Relaxed structures: Co5Pd2

The amount of Ni in Co5Pd2 was varied, by putting it in place of one Co atom (site 1 of 3) in cells of 28 and 7 atoms. In each cell the atoms and the lattice relaxed.

Ni substituting for Co (site 1 of 3) in Co5Pd2 (R-3m), 5% Ni, spin-polarized, relaxed in PBE:
{"group": "R-3m", "cell": {"a": 5.225, "c": 43.997}, "sites": [["Co", "6c", 0, 0, 0.1449], ["Co", "6c", 0, 0, 0.2891], ["Co", "9e", 0, 0.5, 0], ["Co", "18h", 0.0005, 0.5002, 0.855], ["Co", "18h", 0.0017, 0.5008, 0.2888], ["Ni", "3a", 0, 0, 0], ["Pd", "6c", 0, 0, 0.4279], ["Pd", "18h", 0, 0.5, 0.5721]]}

Ni substituting for Co (site 1 of 3) in Co5Pd2 (R-3m), 20% Ni, spin-polarized, relaxed in PBE:
7
Lattice="-2.6119 0 0 1.3059 -2.2619 0 1.3059 0.754 14.6864" pbc="T T T"
Ni 0 0 0
Co 0 -1.508 1.977
Pd -1.306 -0.754 4.171
Co 0 0 6.388
Co 0 -1.508 8.298
Pd 1.306 -0.754 10.515
Co 0 0 12.709
